Relaxed structures: La2AlInGeSi

A uniaxial stress strained La2AlInGeSi along [100]. Positive strain is tensile. Indices refer to the conventional cell of the ordered crystal (Imm2). The atoms and the rest of the lattice relaxed, so that the only stress is the imposed one.

La2AlInGeSi (Imm2), relaxed in PBEsol (VASP):
{"group": "Imm2", "cell": {"a": 4.307, "b": 4.398, "c": 15.038}, "sites": [["Al", "2a", 0, 0, 0.7894], ["Ge", "2a", 0, 0, 0.9517], ["In", "2b", 0, 0.5, 0.0438], ["La", "2a", 0, 0, 0.3705], ["La", "2b", 0, 0.5, 0.6308], ["Si", "2b", 0, 0.5, 0.2138]]}

La2AlInGeSi (Imm2), -1.5% uniaxial strain along [100], relaxed in PBEsol (VASP):
{"group": "Imm2", "cell": {"a": 4.242, "b": 4.424, "c": 15.096}, "sites": [["Al", "2a", 0, 0, 0.7904], ["Ge", "2a", 0, 0, 0.9522], ["In", "2b", 0, 0.5, 0.0431], ["La", "2a", 0, 0, 0.3699], ["La", "2b", 0, 0.5, 0.6316], ["Si", "2b", 0, 0.5, 0.2127]]}

La2AlInGeSi (Imm2), -0.75% uniaxial strain along [100], relaxed in PBEsol (VASP):
{"group": "Imm2", "cell": {"a": 4.274, "b": 4.411, "c": 15.067}, "sites": [["Al", "2a", 0, 0, 0.7899], ["Ge", "2a", 0, 0, 0.9519], ["In", "2b", 0, 0.5, 0.0434], ["La", "2a", 0, 0, 0.3702], ["La", "2b", 0, 0.5, 0.6312], ["Si", "2b", 0, 0.5, 0.2133]]}

La2AlInGeSi (Imm2), +0.75% uniaxial strain along [100], relaxed in PBEsol (VASP):
{"group": "Imm2", "cell": {"a": 4.339, "b": 4.387, "c": 15.01}, "sites": [["Al", "2b", 0, 0.5, 0.789], ["Ge", "2b", 0, 0.5, 0.9515], ["In", "2a", 0, 0, 0.0441], ["La", "2a", 0, 0, 0.6305], ["La", "2b", 0, 0.5, 0.3707], ["Si", "2a", 0, 0, 0.2143]]}

La2AlInGeSi (Imm2), +1.5% uniaxial strain along [100], relaxed in PBEsol (VASP):
{"group": "Imm2", "cell": {"a": 4.371, "b": 4.375, "c": 14.983}, "sites": [["Al", "2b", 0, 0.5, 0.7885], ["Ge", "2b", 0, 0.5, 0.9512], ["In", "2a", 0, 0, 0.0444], ["La", "2a", 0, 0, 0.6301], ["La", "2b", 0, 0.5, 0.3709], ["Si", "2a", 0, 0, 0.2148]]}

La2AlInGeSi (Imm2), +1.5% uniaxial strain along [100], other dimensions held, relaxed in PBEsol (VASP):
{"group": "Imm2", "cell": {"a": 4.371, "b": 4.398, "c": 15.038}, "sites": [["Al", "2b", 0, 0.5, 0.7887], ["Ge", "2b", 0, 0.5, 0.9514], ["In", "2a", 0, 0, 0.0442], ["La", "2a", 0, 0, 0.6303], ["La", "2b", 0, 0.5, 0.3707], ["Si", "2a", 0, 0, 0.2146]]}
